Relaxed structures: CdO

In CdO, a fraction x of the Cd atoms was replaced by Zn. Every composition used one cell of 12 atoms with 6 of these sites, and the atoms and the lattice relaxed.

CdO (P63/mmc), relaxed in r2SCAN (our DFT code):
{"group": "P6_3/mmc", "cell": {"a": 3.866, "c": 4.734}, "sites": [["Cd", "2d", "1/3", "2/3", 0.75], ["O", "2c", "1/3", "2/3", 0.25]]}

CdO (P63/mmc), relaxed in OFR2 (VASP):
{"group": "P6_3/mmc", "cell": {"a": 3.867, "c": 4.74}, "sites": [["Cd", "2c", "1/3", "2/3", 0.25], ["O", "2d", "1/3", "2/3", 0.75]]}

CdO (P63/mmc), relaxed in HSE12s (VASP):
{"group": "P6_3/mmc", "cell": {"a": 3.859, "c": 4.75}, "sites": [["Cd", "2d", "1/3", "2/3", 0.75], ["O", "2c", "1/3", "2/3", 0.25]]}

CdO (P63/mmc), relaxed in HSE06 (VASP):
{"group": "P6_3/mmc", "cell": {"a": 3.874, "c": 4.774}, "sites": [["Cd", "2d", "1/3", "2/3", 0.75], ["O", "2c", "1/3", "2/3", 0.25]]}

ZnCd5O6 (R32), relaxed in r2SCAN (our DFT code):
{"group": "R32", "cell": {"a": 6.558, "c": 14.177}, "sites": [["Cd", "6c", 0, 0, 0.1658], ["Cd", "9d", 0, 0.3374, 0], ["O", "3a", 0, 0, 0], ["O", "6c", 0, 0, 0.3293], ["O", "9e", 0, 0.3035, 0.5], ["Zn", "3b", 0, 0, 0.5]]}

ZnCd5O6 (R32), relaxed in PBEsol (our DFT code):
{"group": "R32", "cell": {"a": 6.532, "c": 14.154}, "sites": [["Cd", "6c", 0, 0, 0.3339], ["Cd", "9e", 0, 0.3369, 0.5], ["O", "3b", 0, 0, 0.5], ["O", "6c", 0, 0, 0.1698], ["O", "9d", 0, 0.3045, 0], ["Zn", "3a", 0, 0, 0]]}

ZnCd5O6 (R32), relaxed in OFR2 (VASP):
{"group": "R32", "cell": {"a": 6.562, "c": 14.188}, "sites": [["Cd", "6c", 0, 0, 0.166], ["Cd", "9d", 0, 0.337, 0], ["O", "3a", 0, 0, 0], ["O", "6c", 0, 0, 0.3299], ["O", "9e", 0, 0.3037, 0.5], ["Zn", "3b", 0, 0, 0.5]]}

ZnCd5O6 (R32), relaxed in HSE06 (VASP):
{"group": "R32", "cell": {"a": 6.572, "c": 14.323}, "sites": [["Cd", "6c", 0, 0, 0.3343], ["Cd", "9e", 0, 0.3375, 0.5], ["O", "3b", 0, 0, 0.5], ["O", "6c", 0, 0, 0.1717], ["O", "9d", 0, 0.3044, 0], ["Zn", "3a", 0, 0, 0]]}

ZnCdO2 (P-6m2), relaxed in r2SCAN (our DFT code):
{"group": "P-6m2", "cell": {"a": 3.686, "c": 4.597}, "sites": [["Cd", "1e", "2/3", "1/3", 0], ["O", "1c", "1/3", "2/3", 0], ["O", "1f", "2/3", "1/3", 0.5], ["Zn", "1d", "1/3", "2/3", 0.5]]}

ZnCdO2 (P-6m2), relaxed in PBEsol (our DFT code):
{"group": "P-6m2", "cell": {"a": 3.673, "c": 4.598}, "sites": [["Cd", "1f", "2/3", "1/3", 0.5], ["O", "1d", "1/3", "2/3", 0.5], ["O", "1e", "2/3", "1/3", 0], ["Zn", "1c", "1/3", "2/3", 0]]}

ZnCdO2 (P-6m2), relaxed in LDA (VASP):
{"group": "P-6m2", "cell": {"a": 3.646, "c": 4.555}, "sites": [["Cd", "1e", "2/3", "1/3", 0], ["O", "1c", "1/3", "2/3", 0], ["O", "1f", "2/3", "1/3", 0.5], ["Zn", "1d", "1/3", "2/3", 0.5]]}

ZnCdO2 (P-6m2), relaxed in OFR2 (VASP):
{"group": "P-6m2", "cell": {"a": 3.689, "c": 4.607}, "sites": [["Cd", "1f", "2/3", "1/3", 0.5], ["O", "1d", "1/3", "2/3", 0.5], ["O", "1e", "2/3", "1/3", 0], ["Zn", "1c", "1/3", "2/3", 0]]}

ZnCdO2 (P-6m2), relaxed in HSE12s (VASP):
{"group": "P-6m2", "cell": {"a": 3.686, "c": 4.605}, "sites": [["Cd", "1e", "2/3", "1/3", 0], ["O", "1c", "1/3", "2/3", 0], ["O", "1f", "2/3", "1/3", 0.5], ["Zn", "1d", "1/3", "2/3", 0.5]]}

ZnCdO2 (P-6m2), relaxed in HSE06 (VASP):
{"group": "P-6m2", "cell": {"a": 3.698, "c": 4.634}, "sites": [["Cd", "1f", "2/3", "1/3", 0.5], ["O", "1d", "1/3", "2/3", 0.5], ["O", "1e", "2/3", "1/3", 0], ["Zn", "1c", "1/3", "2/3", 0]]}

Zn5CdO6 (R32), unstable to distortion according to a learned potential, relaxed in r2SCAN (our DFT code):
{"group": "R32", "cell": {"a": 6.037, "c": 13.661}, "sites": [["Cd", "3b", 0, 0, 0.5], ["O", "3a", 0, 0, 0], ["O", "6c", 0, 0, 0.331], ["O", "9e", 0, 0.6399, 0.5], ["Zn", "6c", 0, 0, 0.1672], ["Zn", "9d", 0, 0.6711, 0]]}

Zn5CdO6 (R32), unstable to distortion according to a learned potential, relaxed in PBEsol (our DFT code):
{"group": "R32", "cell": {"a": 6.024, "c": 13.67}, "sites": [["Cd", "3b", 0, 0, 0.5], ["O", "3a", 0, 0, 0], ["O", "6c", 0, 0, 0.3307], ["O", "9e", 0, 0.6406, 0.5], ["Zn", "6c", 0, 0, 0.167], ["Zn", "9d", 0, 0.6707, 0]]}

Zn5CdO6 (R32), unstable to distortion according to a learned potential, relaxed in OFR2 (VASP):
{"group": "R32", "cell": {"a": 6.036, "c": 13.719}, "sites": [["Cd", "3b", 0, 0, 0.5], ["O", "3a", 0, 0, 0], ["O", "6c", 0, 0, 0.3308], ["O", "9e", 0, 0.6397, 0.5], ["Zn", "6c", 0, 0, 0.1669], ["Zn", "9d", 0, 0.6707, 0]]}

Zn5CdO6 (R32), unstable to distortion according to a learned potential, relaxed in HSE06 (VASP):
{"group": "R32", "cell": {"a": 6.066, "c": 13.757}, "sites": [["Cd", "3b", 0, 0, 0.5], ["O", "3a", 0, 0, 0], ["O", "6c", 0, 0, 0.3313], ["O", "9e", 0, 0.641, 0.5], ["Zn", "6c", 0, 0, 0.1673], ["Zn", "9d", 0, 0.6711, 0]]}

ZnO (P63/mmc), relaxed in r2SCAN (our DFT code):
{"group": "P6_3/mmc", "cell": {"a": 3.417, "c": 4.477}, "sites": [["O", "2c", "1/3", "2/3", 0.25], ["Zn", "2d", "1/3", "2/3", 0.75]]}

ZnO (P63/mmc), relaxed in PBEsol (our DFT code):
{"group": "P6_3/mmc", "cell": {"a": 3.41, "c": 4.488}, "sites": [["O", "2d", "1/3", "2/3", 0.75], ["Zn", "2c", "1/3", "2/3", 0.25]]}

ZnO (P63/mmc), relaxed in LDA (VASP):
{"group": "P6_3/mmc", "cell": {"a": 3.381, "c": 4.428}, "sites": [["O", "2c", "1/3", "2/3", 0.25], ["Zn", "2d", "1/3", "2/3", 0.75]]}

ZnO (P63/mmc), relaxed in OFR2 (VASP):
{"group": "P6_3/mmc", "cell": {"a": 3.413, "c": 4.499}, "sites": [["O", "2c", "1/3", "2/3", 0.25], ["Zn", "2d", "1/3", "2/3", 0.75]]}

ZnO (P63/mmc), relaxed in r2SCAN+SOC (our DFT code):
{"group": "P6_3/mmc", "cell": {"a": 3.417, "c": 4.477}, "sites": [["O", "2d", "1/3", "2/3", 0.75], ["Zn", "2c", "1/3", "2/3", 0.25]]}

ZnO (P63/mmc), relaxed in HSE12s (VASP):
{"group": "P6_3/mmc", "cell": {"a": 3.43, "c": 4.456}, "sites": [["O", "2c", "1/3", "2/3", 0.25], ["Zn", "2d", "1/3", "2/3", 0.75]]}

ZnO (P63/mmc), relaxed in HSE06 (VASP):
{"group": "P6_3/mmc", "cell": {"a": 3.436, "c": 4.501}, "sites": [["O", "2c", "1/3", "2/3", 0.25], ["Zn", "2d", "1/3", "2/3", 0.75]]}
